Computed properties of LuScPBi (P2/m)

This crystal was built from Lu2PBi (R-3m; itself made from ScP by substitution) by making a 1 + 1 superlattice of Lu and Sc (10-10) planes (on the ordered crystal's own axes).

PBEsol: plane-wave DFT (VASP), gave the structure
PET-OMat-S: machine-learned potential, relaxed for itself
rSCAN: meta-GGA DFT (GPAW), at the PBEsol geometry

Computing times, on virtual CPUs of a shared server
Method | k-points | One run
PBEsol (VASP) | 10×6×6 | not given
rSCAN (GPAW) | 10×6×6 | 20 min on 8 CPUs
PET-OMat-S | n/a | under 1 s on 1 CPU
One run is the wall time to compute the 8-atom cell from scratch, at fixed geometry with those k-points, plus any analysis of its bands, orbitals and charges, which differs between methods.

The density of states is a broadened average over interpolated bands, and can be 20% or more from the value at the Fermi level itself. The formation energy's elemental references include orthorhombic P.

Property | PBEsol | PET-OMat-S | rSCAN
Formation energy (eV/atom) | −1.113 | −1.066 | n/a
Volume per atom (Å³) | 22.97 | 23.94 | n/a
Bulk modulus (GPa) | n/a | 72 | n/a
Density of states within 0.4 eV of E_F (states/eV per atom) | 0.43 | n/a | 0.37

It has no band gap in PBEsol, and the states at the Fermi level are mainly Sc d and Bi p.

At 0 K, PET-OMat-S finds no imaginary vibration in a supercell of 32 atoms.

data_LuScPBi
_symmetry_space_group_name_H-M 'P2/m'
_symmetry_Int_Tables_number 10
_cell_length_a 6.783
_cell_length_b 3.918
_cell_length_c 7.277
_cell_angle_alpha 90
_cell_angle_beta 108.1
_cell_angle_gamma 90
loop_
_atom_site_label
_atom_site_fract_x
_atom_site_fract_y
_atom_site_fract_z
P1 0.5 0 0.5
P2 0 0.5 0.5
Sc1 0.2352 0 0.7081
Lu1 0.2626 0.5 0.2899
Bi1 0 0 0
Bi2 0.5 0.5 0